Orthorhombic Hf2ZrCo4Si4 from first principles

This crystal was modelled from Hf3Co4Si4 (Immm) by replacing 33.3% of the Hf by Zr in an ordered pattern.

Method
r2SCAN: meta-GGA DFT (VASP), gave the structure
PBEsol: plane-wave DFT (VASP), relaxed for itself
MACE-MPA-0: machine-learned potential, relaxed for itself

Computing times, on virtual CPUs of a shared Intel Xeon server
Method | k-points | One run
r2SCAN (VASP) | 8×8×8 | not given
r2SCAN (GPAW) | 8×8×8 | 26 min on 8 CPUs
PBEsol (VASP) | 8×8×8 | not given
OFR2 (VASP) | 8×8×8 | not given
MACE-MPA-0 | n/a | under 1 s on 1 CPU
One run is the wall time to compute the 11-atom cell from scratch, at fixed geometry with those k-points, plus any analysis of its bands, orbitals and charges, which differs between methods.

The properties listed below are for a state with no moment on Co. The density of states is a broadened average over interpolated bands, and can be 20% or more from the value at the Fermi level itself.

Structure
The crystal is orthorhombic, Immm (No. 71), with a = 3.739 Å, b = 6.421 Å, c = 12.566 Å. Its sites are Si 4h (0, 0.193, 1/2), 4i (0, 0, 0.2163); Co 8l (0, 0.300, 0.3238); Zr 2a (0, 0, 0); Hf 4j (0, 1/2, 0.1284).

Stability
At 0 K, MACE-MPA-0 finds no imaginary vibration in a supercell of 44 atoms. Its r2SCAN energy of mixing from Hf3Co4Si4 and Zr3Co4Si4 in the Immm structure is −16 meV/atom.

Properties
Formation energy (eV/atom): r2SCAN gives −0.782, PBEsol gives −0.906, MACE-MPA-0 gives −0.829
Volume per atom (Å³): r2SCAN gives 13.71, PBEsol gives 13.56, MACE-MPA-0 gives 14.11
Bulk modulus (GPa): MACE-MPA-0 gives 198
Density of states within 0.4 eV of E_F (states/eV per atom): r2SCAN gives 0.62, PBEsol gives 0.67

It has no band gap in r2SCAN, and the states at the Fermi level are mainly Co d.